Relaxed structures: NbV4Fe5

In NbV4Fe5, one Fe atom in 20 (14-fold site) was replaced by Co or Ru. All runs used one cell of 40 atoms, in which the atoms and the lattice relaxed.

NbV4Fe5 (P4/mmm), spin-polarized, relaxed in r2SCAN (doubtful):
{"group": "P4/mmm", "cell": {"a": 2.945, "c": 15.067}, "sites": [["Fe", "1d", 0.5, 0.5, 0.5], ["Fe", "2h", 0.5, 0.5, 0.115], ["Fe", "2h", 0.5, 0.5, 0.3053], ["Nb", "1a", 0, 0, 0], ["V", "2g", 0, 0, 0.2066], ["V", "2g", 0, 0, 0.4022]]}

Co substituting for Fe (14-fold site) in NbV4Fe5 (P4/mmm), 1 in 20, spin-polarized, relaxed in r2SCAN (doubtful):
{"group": "I4mm", "cell": {"a": 5.877, "c": 30.096}, "sites": [["Co", "2a", 0, 0, 0.4025], ["Fe", "2a", 0, 0, 0.097], ["Fe", "2a", 0, 0, 0.1923], ["Fe", "2a", 0, 0, 0.3084], ["Fe", "2a", 0, 0, 0.4994], ["Fe", "2a", 0, 0, 0.5969], ["Fe", "2a", 0, 0, 0.6924], ["Fe", "2a", 0, 0, 0.8079], ["Fe", "2a", 0, 0, 0.9027], ["Fe", "2a", 0, 0, 0.9995], ["Fe", "4b", 0, 0.5, 0.0971], ["Fe", "4b", 0, 0.5, 0.1923], ["Fe", "4b", 0, 0.5, 0.3078], ["Fe", "4b", 0, 0.5, 0.4027], ["Fe", "4b", 0, 0.5, 0.4998], ["Nb", "8c", 0.2497, 0.2497, 0.2502], ["V", "8c", 0.2493, 0.2493, 0.9513], ["V", "8c", 0.2495, 0.2495, 0.8534], ["V", "8c", 0.25, 0.25, 0.5488], ["V", "8c", 0.25, 0.25, 0.6466]]}

Co substituting for Fe (14-fold site) in NbV4Fe5 (P4/mmm), 1 in 20, spin-polarized, relaxed in PBEsol:
{"group": "I4mm", "cell": {"a": 5.603, "c": 30.185}, "sites": [["Co", "2a", 0, 0, 0.4042], ["Fe", "2a", 0, 0, 0.0005], ["Fe", "2a", 0, 0, 0.0957], ["Fe", "2a", 0, 0, 0.1862], ["Fe", "2a", 0, 0, 0.3136], ["Fe", "2a", 0, 0, 0.5002], ["Fe", "2a", 0, 0, 0.5954], ["Fe", "2a", 0, 0, 0.6862], ["Fe", "2a", 0, 0, 0.8134], ["Fe", "2a", 0, 0, 0.904], ["Fe", "4b", 0, 0.5, 0.0004], ["Fe", "4b", 0, 0.5, 0.0958], ["Fe", "4b", 0, 0.5, 0.1864], ["Fe", "4b", 0, 0.5, 0.3134], ["Fe", "4b", 0, 0.5, 0.4043], ["Nb", "8c", 0.25, 0.25, 0.7499], ["V", "8c", 0.2493, 0.2493, 0.9524], ["V", "8c", 0.2498, 0.2498, 0.0479], ["V", "8c", 0.2499, 0.2499, 0.8551], ["V", "8c", 0.25, 0.25, 0.6447]]}

Ru substituting for Fe (14-fold site) in NbV4Fe5 (P4/mmm), 1 in 20, spin-polarized, relaxed in r2SCAN (doubtful):
{"group": "I4mm", "cell": {"a": 5.889, "c": 30.135}, "sites": [["Fe", "2a", 0, 0, 0.0005], ["Fe", "2a", 0, 0, 0.0972], ["Fe", "2a", 0, 0, 0.1921], ["Fe", "2a", 0, 0, 0.3075], ["Fe", "2a", 0, 0, 0.5], ["Fe", "2a", 0, 0, 0.597], ["Fe", "2a", 0, 0, 0.6925], ["Fe", "2a", 0, 0, 0.8071], ["Fe", "2a", 0, 0, 0.9025], ["Fe", "4b", 0, 0.5, 0.0972], ["Fe", "4b", 0, 0.5, 0.1924], ["Fe", "4b", 0, 0.5, 0.3076], ["Fe", "4b", 0, 0.5, 0.4026], ["Fe", "4b", 0, 0.5, 0.5], ["Nb", "8c", 0.2496, 0.2496, 0.2499], ["Ru", "2a", 0, 0, 0.4033], ["V", "8c", 0.2477, 0.2477, 0.9518], ["V", "8c", 0.2479, 0.2479, 0.8529], ["V", "8c", 0.2499, 0.2499, 0.6466], ["V", "8c", 0.2499, 0.2499, 0.549]]}

Ru substituting for Fe (14-fold site) in NbV4Fe5 (P4/mmm), 1 in 20, spin-polarized, relaxed in PBEsol:
{"group": "I4mm", "cell": {"a": 5.609, "c": 30.336}, "sites": [["Fe", "2a", 0, 0, 0.0037], ["Fe", "2a", 0, 0, 0.0958], ["Fe", "2a", 0, 0, 0.186], ["Fe", "2a", 0, 0, 0.3126], ["Fe", "2a", 0, 0, 0.5], ["Fe", "2a", 0, 0, 0.5963], ["Fe", "2a", 0, 0, 0.6862], ["Fe", "2a", 0, 0, 0.8122], ["Fe", "2a", 0, 0, 0.9023], ["Fe", "4b", 0, 0.5, 0.0015], ["Fe", "4b", 0, 0.5, 0.0961], ["Fe", "4b", 0, 0.5, 0.1862], ["Fe", "4b", 0, 0.5, 0.3127], ["Fe", "4b", 0, 0.5, 0.4036], ["Nb", "8c", 0.2497, 0.2497, 0.2494], ["Ru", "2a", 0, 0, 0.4051], ["V", "8c", 0.2439, 0.2439, 0.9532], ["V", "8c", 0.2478, 0.2478, 0.854], ["V", "8c", 0.2485, 0.2485, 0.5485], ["V", "8c", 0.25, 0.25, 0.1448]]}
